Relaxed structures: Mg4Zn3O7

One point defect at a time was put into Mg4Zn3O7: O vacancy (site 1 of 3); O vacancy (site 2 of 3); Zn vacancy. The perfect cell has 28 atoms. Its lattice was held, and the atoms relaxed.

Mg4Zn3O7 (R3), relaxed in r2SCAN (VASP):
{"group": "R3", "cell": {"a": 7.917, "c": 7.327}, "sites": [["Mg", "3a", 0, 0, 0.5689], ["Mg", "9b", 0.1431, 0.4275, 0.5723], ["O", "3a", 0, 0, 0.0649], ["O", "9b", 0.0508, 0.8154, 0.7382], ["O", "9b", 0.1401, 0.4289, 0.0734], ["Zn", "9b", 0.0446, 0.8073, 0.2381]]}

Mg4Zn3O7 (R3), relaxed in PBEsol (VASP):
{"group": "R3", "cell": {"a": 7.93, "c": 7.338}, "sites": [["Mg", "3a", 0, 0, 0.568], ["Mg", "9b", 0.143, 0.4273, 0.5726], ["O", "3a", 0, 0, 0.0659], ["O", "9b", 0.0503, 0.815, 0.7382], ["O", "9b", 0.1403, 0.4287, 0.0731], ["Zn", "9b", 0.0442, 0.807, 0.2381]]}

A neutral O vacancy (site 1 of 3) in Mg4Zn3O7 (R3), 28-atom cell, relaxed in r2SCAN (VASP):
27
Lattice="0 -4.5707 -4.885 3.9583 -2.2853 4.885 -3.9583 -2.2853 4.885" pbc="T T T"
O -0.034 -4.588 -4.41
Mg 0.072 -4.525 -0.797
Mg 2.807 -5.548 -0.674
O 1.073 -5.813 0.516
O 0.478 -2.957 0.518
Zn -3.122 -5.161 1.552
Zn 1.113 -1.322 1.724
Zn 2.267 -7.121 1.751
Mg -0.495 -6.248 1.826
Mg 1.67 -4.248 1.774
Mg -1.13 -3.168 1.804
O -2.241 -6.545 2.944
O -0.056 -4.54 2.881
O 0.517 -7.559 2.973
O 2.796 -5.545 3
O -2.849 -3.559 2.969
O 2.265 -2.624 2.969
O -0.609 -1.597 3.022
Zn -1.671 -4.882 4.169
Mg 3.369 -3.944 4.169
Zn 0.578 -2.973 4.194
Mg -2.306 -2.009 4.161
Zn 1.306 -6.101 4.388
O -0.682 -6.172 5.418
O 1.682 -4.239 5.442
O -1.142 -3.201 5.427
Mg -0.033 -4.587 6.599

A neutral O vacancy (site 1 of 3) in Mg4Zn3O7 (R3), 28-atom cell, relaxed in PBEsol (VASP):
27
Lattice="0 -4.5781 -4.892 3.9648 -2.2891 4.892 -3.9648 -2.2891 4.892" pbc="T T T"
O -0.032 -4.594 -4.407
Mg 0.069 -4.533 -0.802
Mg 2.812 -5.557 -0.673
O 1.074 -5.825 0.515
O 0.482 -2.963 0.519
Zn -3.125 -5.176 1.558
Zn 1.113 -1.326 1.728
Zn 2.27 -7.131 1.755
Mg -0.495 -6.256 1.828
Mg 1.674 -4.254 1.778
Mg -1.133 -3.176 1.805
O -2.245 -6.553 2.943
O -0.057 -4.546 2.892
O 0.523 -7.573 2.979
O 2.794 -5.557 3.004
O -2.857 -3.57 2.973
O 2.268 -2.624 2.973
O -0.607 -1.6 3.025
Zn -1.675 -4.884 4.176
Mg 3.373 -3.952 4.178
Zn 0.582 -2.978 4.198
Mg -2.305 -2.011 4.17
Zn 1.298 -6.112 4.393
O -0.681 -6.181 5.42
O 1.685 -4.243 5.447
O -1.144 -3.207 5.434
Mg -0.031 -4.595 6.601

A neutral O vacancy (site 2 of 3) in Mg4Zn3O7 (R3), 28-atom cell, relaxed in r2SCAN (VASP):
{"group": "R3", "cell": {"a": 7.917, "c": 14.655}, "sites": [["Mg", "3a", 0, 0, 0.2855], ["Mg", "3a", 0, 0, 0.7871], ["Mg", "9b", 0.0528, 0.8123, 0.4543], ["Mg", "9b", 0.0533, 0.8026, 0.9492], ["O", "3a", 0, 0, 0.5334], ["O", "9b", 0.0457, 0.8064, 0.7054], ["O", "9b", 0.0507, 0.8098, 0.2057], ["O", "9b", 0.1498, 0.4303, 0.0372], ["O", "9b", 0.1523, 0.4341, 0.5398], ["Zn", "9b", 0.1375, 0.4298, 0.2858], ["Zn", "9b", 0.1631, 0.4572, 0.7763]]}

A neutral O vacancy (site 2 of 3) in Mg4Zn3O7 (R3), 28-atom cell, relaxed in PBEsol (VASP):
{"group": "R3", "cell": {"a": 7.93, "c": 14.676}, "sites": [["Mg", "3a", 0, 0, 0.285], ["Mg", "3a", 0, 0, 0.7866], ["Mg", "9b", 0.053, 0.8122, 0.4544], ["Mg", "9b", 0.0531, 0.8029, 0.9494], ["O", "3a", 0, 0, 0.5339], ["O", "9b", 0.0468, 0.8069, 0.7052], ["O", "9b", 0.0515, 0.8101, 0.2057], ["O", "9b", 0.1494, 0.4303, 0.0372], ["O", "9b", 0.1517, 0.4341, 0.5396], ["Zn", "9b", 0.1377, 0.4302, 0.2858], ["Zn", "9b", 0.1623, 0.4574, 0.7765]]}

A neutral Zn vacancy in Mg4Zn3O7 (R3), 28-atom cell, spin-polarized, relaxed in r2SCAN (VASP):
27
Lattice="0 -4.5707 -4.885 3.9583 -2.2853 4.885 -3.9583 -2.2853 4.885" pbc="T T T"
O 0.114 -4.571 -4.434
Mg -0.033 -4.558 -0.763
Mg -2.244 -6.482 -0.745
Mg 2.787 -5.589 -0.612
Mg -0.551 -1.591 -0.643
O 1.057 -5.763 0.458
O -1.688 -4.898 0.515
O 0.548 -2.926 0.547
Mg -0.502 -6.224 1.742
Zn -3.436 -5.276 1.724
Mg -1.14 -3.255 1.748
Zn 1.053 -1.288 1.743
Mg 1.693 -4.283 1.764
O -0.01 -4.596 2.924
O -2.809 -3.55 2.95
O 0.446 -7.52 3.048
O -2.277 -6.517 2.95
O 2.883 -5.438 3.036
O 2.284 -2.608 2.981
O -0.493 -1.75 3.055
Zn 1.141 -5.945 4.094
Zn -1.697 -4.878 4.178
Zn 0.647 -2.916 4.272
O 1.643 -4.379 5.295
O -0.607 -6.209 5.442
O -1.092 -3.261 5.423
Mg 0.027 -4.551 6.626

A neutral Zn vacancy in Mg4Zn3O7 (R3), 28-atom cell, spin-polarized, relaxed in PBEsol (VASP):
27
Lattice="0 -4.5781 -4.892 3.9648 -2.2891 4.892 -3.9648 -2.2891 4.892" pbc="T T T"
O 0.118 -4.578 -4.434
Mg -0.035 -4.567 -0.779
Mg -2.242 -6.494 -0.743
Mg 2.791 -5.596 -0.611
Mg -0.555 -1.598 -0.642
O 1.053 -5.773 0.459
O -1.691 -4.902 0.517
O 0.556 -2.931 0.549
Mg -0.506 -6.238 1.748
Zn -3.441 -5.278 1.726
Zn 1.052 -1.292 1.75
Mg 1.7 -4.29 1.773
Mg -1.142 -3.256 1.751
O -0.012 -4.606 2.936
O -2.276 -6.523 2.952
O 2.892 -5.444 3.035
O -2.815 -3.562 2.953
O 2.288 -2.605 2.983
O 0.449 -7.535 3.055
O -0.492 -1.756 3.054
Zn 1.148 -5.955 4.099
Zn -1.698 -4.883 4.186
Zn 0.645 -2.922 4.278
O 1.643 -4.385 5.301
O -0.61 -6.218 5.447
O -1.105 -3.271 5.432
Mg 0.027 -4.559 6.627
